Relaxed structures: CsFeSe2

One point defect at a time was put into CsFeSe2: Se vacancy (2-fold site); Cs vacancy. The perfect cell has 32 atoms. Its lattice was held, and the atoms relaxed.

CsFeSe2 (Immm), spin-polarized, relaxed in PBE (VASP):
{"group": "Immm", "cell": {"a": 5.621, "b": 7.359, "c": 12.787}, "sites": [["Cs", "4j", 0, 0.5, 0.1731], ["Fe", "4e", 0.2488, 0.5, 0.5], ["Se", "4h", 0, 0.2457, 0.5], ["Se", "4i", 0, 0, 0.1464]]}

A neutral Se vacancy (2-fold site) in CsFeSe2 (Immm), 32-atom cell, spin-polarized, relaxed in PBE (VASP):
{"group": "Fmm2", "cell": {"a": 11.241, "b": 25.575, "c": 14.717}, "sites": [["Cs", "8c", 0, 0.1566, 0.2487], ["Cs", "8c", 0, 0.1705, 0.7494], ["Cs", "16e", 0.2488, 0.0898, 0.9908], ["Fe", "8d", 0.1239, 0, 0.7787], ["Fe", "8d", 0.1324, 0, 0.2508], ["Fe", "16e", 0.126, 0.2497, 0.4992], ["Se", "4a", 0, 0, 0.131], ["Se", "4a", 0, 0, 0.3768], ["Se", "4a", 0, 0, 0.9079], ["Se", "8b", 0.25, 0.25, 0.1264], ["Se", "8b", 0.25, 0.25, 0.3719], ["Se", "8c", 0, 0.1767, 0.4984], ["Se", "8c", 0, 0.1773, 0.0007], ["Se", "16e", 0.2366, 0.0734, 0.7378]]}

A neutral Cs vacancy in CsFeSe2 (Immm), 32-atom cell, spin-polarized, relaxed in PBE (VASP):
{"group": "Fmm2", "cell": {"a": 11.241, "b": 14.717, "c": 25.575}, "sites": [["Cs", "4a", 0, 0, 0.0909], ["Cs", "4a", 0, 0, 0.4356], ["Cs", "4a", 0, 0, 0.9096], ["Cs", "8b", 0.25, 0.25, 0.1575], ["Cs", "8b", 0.25, 0.25, 0.3348], ["Fe", "8d", 0.1235, 0, 0.2458], ["Fe", "8d", 0.1264, 0, 0.757], ["Fe", "16e", 0.1265, 0.2462, 0.4982], ["Se", "8c", 0, 0.1253, 0.7594], ["Se", "8c", 0, 0.1266, 0.236], ["Se", "8c", 0, 0.2384, 0.5688], ["Se", "8c", 0, 0.2498, 0.4259], ["Se", "8d", 0.2324, 0, 0.3243], ["Se", "8d", 0.2345, 0, 0.6802], ["Se", "16e", 0.243, 0.1245, 0.0013]]}
